Computed properties of InAu2N (P4/mmm)

InAu2N was modelled from AgCu2N (P4/mmm; itself made from Cu3N by substitution) by replacing Cu by Li, then replacing Li by Au, then replacing Ag by In.

The geometry is from PBEsol (VASP, 520 eV cutoff) under symmetry constraints. Values from the machine-learned potential SevenNet-l3i5 and LDA (Quantum ESPRESSO) follow a separate relaxation.

Computing times, on virtual CPUs of a shared server
Method | k-points | One run
PBEsol (VASP) | 7×7×7 | not given
LDA (Quantum ESPRESSO) | 7×7×7 | 5.2 min on 1 CPU
r2SCAN (GPAW) | 7×7×7 | not given
HSE06 (VASP) | 4×4×4 | not given
SevenNet-l3i5 | n/a | under 1 s on 1 CPU
One run is the wall time to compute the 4-atom cell from scratch, at fixed geometry with those k-points, plus any analysis of its bands, orbitals and charges, which differs between methods.

A machine-learned potential finds that this structure, once disturbed, distorts and gains at least 240 meV per atom.

The crystal is tetragonal (P4/mmm). Its primitive cell in JSON:
{"lattice_angstrom": [[-4.1422, 0.0, 0.0], [0.0, -4.1422, 0.0], [0.0, 0.0, 5.1814]], "species": ["N", "Au", "Au", "In"], "fractional": [[0.0, 0.0, 0.0], [0.0, 0.5, 0.0], [0.5, 0.0, 0.0], [0.0, 0.0, 0.5]]}

Formation energy (eV/atom): PBEsol gives 0.732, SevenNet-l3i5 gives 0.682
Volume per atom (Å³): PBEsol gives 22.23, SevenNet-l3i5 gives 21.14, LDA gives 21.54
Highest TO phonon at Γ (cm⁻¹): PBEsol gives 519, SevenNet-l3i5 gives 482

It has no band gap in PBEsol. Local-orbital RPBE in the program SIESTA disagrees on the volume per atom, giving 24.71 Å³.

At 0 K, local-orbital RPBE in the program SIESTA finds it unstable, with imaginary vibration at the zone centre (down to 244i cm⁻¹). In PBEsol it is unstable against its elements.